Orthorhombic TiTaIrCo5 from first principles

The starting structure is that of TaCo3 (Pm-3m), with 1/6 of the Co replaced by Ir and 1/2 of the Ta replaced by Ti in one ordered arrangement.

How was it computed?
The geometry is from r2SCAN (our DFT code, 500 eV cutoff) under symmetry constraints. Values from the hybrid HSE06 (our DFT code), PBEsol (our DFT code) and the machine-learned potential PET-OMat-S follow a separate relaxation.

Computing times, on virtual CPUs of a shared AMD EPYC server
Method | k-points | One run
r2SCAN (our DFT code) | 10×10×5 | 3.6 min on 1 CPU
PBEsol (our DFT code) | 10×10×5 | 88 s on 1 CPU
OFR2 (VASP) | 10×10×5 | not given
SCAN (VASP) | 10×10×5 | not given
HSE06 (our DFT code) | 8×8×4 | 3.5 min on 8 CPUs
PET-OMat-S | n/a | under 1 s on 1 CPU
One run is the wall time to compute the 8-atom cell from scratch, at fixed geometry with those k-points, plus any analysis of its bands, orbitals and charges, which differs between methods.

The properties listed below are for a state with no moment on Co. HSE06 tends to make a metal's bands too wide and its moments too large, so a GGA is often nearer to measurement. The density of states is a broadened average over interpolated bands, and can be 20% or more from the value at the Fermi level itself.

What does the calculation predict?
Property | r2SCAN | HSE06 | PBEsol | PET-OMat-S
Formation energy (eV/atom) | −0.201 | 0.033 | −0.357 | −0.336
Volume per atom (Å³) | 11.97 | 11.86 | 11.84 | 12.29
Bulk modulus (GPa) | 265 | n/a | 269 | 212
Density of states at E_F (states/eV per atom) | 0.75 | 0.26 | 1.01 | n/a
Shear modulus (GPa) | 148 | n/a | 145 | 119
Debye temperature from elasticity (K) | 500 | n/a | 493 | 450
Highest phonon at Γ (cm⁻¹) | n/a | n/a | 285 | 270

It has no band gap in r2SCAN, and the states at the Fermi level are mainly Co d. It has none in HSE06 either.

What is known of its stability?
At 0 K, PBEsol finds no imaginary vibration at the zone centre.

Where are the atoms?
The crystal is orthorhombic (Pmm2). Its primitive cell in extended XYZ format, in Å:
8
Lattice="3.6362 0 0 0 3.6327 0 0 0 7.2519" pbc="T T T"
Ti 0 0 0.065
Co 0 1.816 1.788
Co 1.818 1.816 0.052
Co 1.818 0 1.788
Co 1.818 1.816 3.574
Co 1.818 0 5.456
Ta 0 0 3.56
Ir 0 1.816 5.473